Relaxed structures: Ga3AlO6

One point defect at a time was put into Ga3AlO6: Al vacancy; Ga-on-Al antisite; Ga vacancy (site 1 of 3). The perfect cell has 40 atoms. Its lattice was held, and the atoms relaxed.

A neutral Ga vacancy (site 1 of 3) in Ga3AlO6 (R3), 40-atom cell, spin-polarized, relaxed in PBE (VASP):
{"group": "R3", "cell": {"a": 10.003, "c": 13.505}, "sites": [["Al", "3a", 0, 0, 0.8511], ["Al", "9b", 0.005, 0.4974, 0.8514], ["Ga", "3a", 0, 0, 0.3302], ["Ga", "3a", 0, 0, 0.6403], ["Ga", "9b", 0.0017, 0.5032, 0.1456], ["Ga", "9b", 0.0032, 0.5, 0.3569], ["Ga", "9b", 0.0048, 0.5031, 0.6368], ["O", "9b", 0.001, 0.8526, 0.7542], ["O", "9b", 0.0039, 0.3488, 0.7574], ["O", "9b", 0.0048, 0.6822, 0.5813], ["O", "9b", 0.0055, 0.1674, 0.2547], ["O", "9b", 0.0092, 0.1822, 0.584], ["O", "9b", 0.0248, 0.8123, 0.0825], ["O", "9b", 0.1725, 0.6862, 0.0867], ["O", "9b", 0.1739, 0.0195, 0.9196]]}
